Trigonal ScY2Al2N5 from first principles

This crystal was built from ScIn2Al2N5 (R3m; itself made from InN by substitution) by replacing In by Y.

How was it computed?
We optimised the atoms and lattice with plane-wave PBEsol in VASP, keeping the symmetry. For comparison we relaxed it with the machine-learned potential SevenNet-l3i5 and MS2 (VASP).

Computing times, on virtual CPUs of a shared server
Method | k-points | One run
PBEsol (VASP) | 8×8×8 | 3.3 min on 1 CPU
MS2 (VASP) | 8×8×8 | 2.9 min on 4 CPUs
SevenNet-l3i5 | n/a | under 1 s on 1 CPU
One run is the wall time to compute the 10-atom cell from scratch, at fixed geometry with those k-points, plus any analysis of its bands, orbitals and charges, which differs between methods.

What does the calculation predict?
Property | Method and value
Band gap (eV) | PBEsol gives 2.16, MS2 gives 2.37
Formation energy (eV/atom) | PBEsol gives −1.385, SevenNet-l3i5 gives −1.302, MS2 gives −1.363
Volume per atom (Å³) | PBEsol gives 14.06, SevenNet-l3i5 gives 14.44, MS2 gives 14.18
Bulk modulus (GPa) | SevenNet-l3i5 gives 141
Harmonic-mean electron mass (m_e) | PBEsol gives 0.302, MS2 gives 0.299
Harmonic-mean hole mass (m_e) | PBEsol gives 2.16, MS2 gives 3.46

In PBEsol the gap is indirect; the valence edge is mainly N p.

What is known of its stability?
At 0 K, SevenNet-l3i5 finds no imaginary vibration in a supercell of 40 atoms.

Where are the atoms?
{"space_group": "R3m (No. 160, hexagonal axes)", "abc_angstrom": [3.382, 3.382, 42.568], "angles": [90, 90, 120], "sites": [["N", "3a", 0, 0, 0.8493], ["N", "3a", 0, 0, 0.4493], ["N", "3a", 0, 0, 0.0405], ["N", "3a", 0, 0, 0.65], ["N", "3a", 0, 0, 0.2587], ["Al", "3a", 0, 0, 0.9964], ["Al", "3a", 0, 0, 0.6055], ["Sc", "3a", 0, 0, 0.8002], ["Y", "3a", 0, 0, 0.2045], ["Y", "3a", 0, 0, 0.3956]]}